Relaxed structures: Ba2BiTaO6

Hydrostatic pressure was applied to Ba2BiTaO6. The atoms and the lattice relaxed at each pressure.

Ba2BiTaO6 (Fm-3m), unstable to distortion according to a learned potential, relaxed in revTPSS (VASP):
{"group": "Fm-3m", "cell": {"a": 8.618}, "sites": [["Ba", "8c", 0.25, 0.25, 0.25], ["Bi", "4a", 0, 0, 0], ["O", "24e", 0, 0, 0.2685], ["Ta", "4b", 0, 0, 0.5]]}

Ba2BiTaO6 (Fm-3m), at 2.5 GPa, relaxed in HSE06 (our DFT code):
{"group": "Fm-3m", "cell": {"a": 8.543}, "sites": [["Ba", "8c", 0.25, 0.25, 0.25], ["Bi", "4a", 0, 0, 0], ["O", "24e", 0, 0, 0.2687], ["Ta", "4b", 0, 0, 0.5]]}

Ba2BiTaO6 (Fm-3m), at 2.5 GPa, relaxed in PBEsol (our DFT code):
{"group": "Fm-3m", "cell": {"a": 8.521}, "sites": [["Ba", "8c", 0.25, 0.25, 0.25], ["Bi", "4a", 0, 0, 0], ["O", "24e", 0, 0, 0.2684], ["Ta", "4b", 0, 0, 0.5]]}

Ba2BiTaO6 (Fm-3m), at 2.5 GPa, relaxed in r2SCAN (our DFT code):
{"group": "Fm-3m", "cell": {"a": 8.557}, "sites": [["Ba", "8c", 0.25, 0.25, 0.25], ["Bi", "4a", 0, 0, 0], ["O", "24e", 0, 0, 0.2688], ["Ta", "4b", 0, 0, 0.5]]}

Ba2BiTaO6 (Fm-3m), at 2.5 GPa, relaxed in revTPSS (VASP):
{"group": "Fm-3m", "cell": {"a": 8.569}, "sites": [["Ba", "8c", 0.25, 0.25, 0.25], ["Bi", "4a", 0, 0, 0], ["O", "24e", 0, 0, 0.2681], ["Ta", "4b", 0, 0, 0.5]]}

Ba2BiTaO6 (Fm-3m), at 5 GPa, relaxed in HSE06 (our DFT code):
{"group": "Fm-3m", "cell": {"a": 8.498}, "sites": [["Ba", "8c", 0.25, 0.25, 0.25], ["Bi", "4a", 0, 0, 0], ["O", "24e", 0, 0, 0.2684], ["Ta", "4b", 0, 0, 0.5]]}

Ba2BiTaO6 (Fm-3m), at 5 GPa, relaxed in PBEsol (our DFT code):
{"group": "Fm-3m", "cell": {"a": 8.476}, "sites": [["Ba", "8c", 0.25, 0.25, 0.25], ["Bi", "4a", 0, 0, 0], ["O", "24e", 0, 0, 0.2681], ["Ta", "4b", 0, 0, 0.5]]}

Ba2BiTaO6 (Fm-3m), at 5 GPa, relaxed in r2SCAN (our DFT code):
{"group": "Fm-3m", "cell": {"a": 8.512}, "sites": [["Ba", "8c", 0.25, 0.25, 0.25], ["Bi", "4a", 0, 0, 0], ["O", "24e", 0, 0, 0.2684], ["Ta", "4b", 0, 0, 0.5]]}

Ba2BiTaO6 (Fm-3m), at 5 GPa, relaxed in revTPSS (VASP):
{"group": "Fm-3m", "cell": {"a": 8.523}, "sites": [["Ba", "8c", 0.25, 0.25, 0.25], ["Bi", "4a", 0, 0, 0], ["O", "24e", 0, 0, 0.2678], ["Ta", "4b", 0, 0, 0.5]]}

Ba2BiTaO6 (Fm-3m), at 10 GPa, relaxed in HSE06 (our DFT code):
{"group": "Fm-3m", "cell": {"a": 8.417}, "sites": [["Ba", "8c", 0.25, 0.25, 0.25], ["Bi", "4a", 0, 0, 0], ["O", "24e", 0, 0, 0.2677], ["Ta", "4b", 0, 0, 0.5]]}

Ba2BiTaO6 (Fm-3m), at 10 GPa, relaxed in PBEsol (our DFT code):
{"group": "Fm-3m", "cell": {"a": 8.394}, "sites": [["Ba", "8c", 0.25, 0.25, 0.25], ["Bi", "4a", 0, 0, 0], ["O", "24e", 0, 0, 0.2674], ["Ta", "4b", 0, 0, 0.5]]}

Ba2BiTaO6 (Fm-3m), at 10 GPa, relaxed in r2SCAN (our DFT code):
{"group": "Fm-3m", "cell": {"a": 8.431}, "sites": [["Ba", "8c", 0.25, 0.25, 0.25], ["Bi", "4a", 0, 0, 0], ["O", "24e", 0, 0, 0.2678], ["Ta", "4b", 0, 0, 0.5]]}

Ba2BiTaO6 (Fm-3m), at 10 GPa, relaxed in revTPSS (VASP):
{"group": "Fm-3m", "cell": {"a": 8.442}, "sites": [["Ba", "8c", 0.25, 0.25, 0.25], ["Bi", "4a", 0, 0, 0], ["O", "24e", 0, 0, 0.2672], ["Ta", "4b", 0, 0, 0.5]]}
